Crystal record: InB6N4Sb3 (Imm2)

InB6N4Sb3 was derived from InB6N4P3 (Imm2; itself made from BN by substitution) by replacing P by Sb.

The geometry is from r2SCAN (VASP, 520 eV cutoff) under symmetry constraints. Values from PBEsol (VASP) follow a separate relaxation.

Computing times, on virtual CPUs of a shared AMD EPYC server
Method | k-points | One run
r2SCAN (VASP) | 10×10×10 | 3 min on 12 CPUs
PBEsol (VASP) | 10×10×10 | 3.9 min on 6 CPUs
MS-PBEl (VASP) | 10×10×10 | 4.5 min on 6 CPUs
One run is the wall time to compute the 14-atom cell from scratch, at fixed geometry with those k-points, plus any analysis of its bands, orbitals and charges, which differs between methods.

A machine-learned potential finds that this structure, once disturbed, distorts and gains at least 424 meV per atom. The density of states is a broadened average over interpolated bands, and can be 20% or more from the value at the Fermi level itself.

The crystal is orthorhombic (Imm2). Its primitive cell in extended XYZ format, in Å:
14
Lattice="0 -3.1975 0 -3.2007 0 0 1.6003 -1.5988 -16.4088" pbc="T T T"
B 0 -3.198 -0.085
B -1.6 -1.599 -1.685
B 0 -3.198 -4.673
B 0 -3.198 -9.051
B -1.6 -1.599 -11.988
B 0 -3.198 -14.895
N -1.6 -3.198 -0.85
N -1.6 -3.198 -5.42
N 0 -1.599 -8.307
N -1.6 -3.198 -15.713
Sb 0 -1.599 -3.156
Sb -1.6 -3.198 -10.566
Sb 0 -1.599 -13.41
In -1.6 -1.599 -6.859

In r2SCAN it is unstable against its elements.

Property | Method and value
Formation energy (eV/atom) | r2SCAN gives 0.557, PBEsol gives 0.507
Volume per atom (Å³) | r2SCAN gives 11.99, PBEsol gives 11.77
Density of states within 0.4 eV of E_F (states/eV per atom) | r2SCAN gives 0.13, PBEsol gives 0.19

It has no band gap in r2SCAN. The machine-learned potential PET-OMat-S has no result, as its cell changes shape by over a third as it relaxes.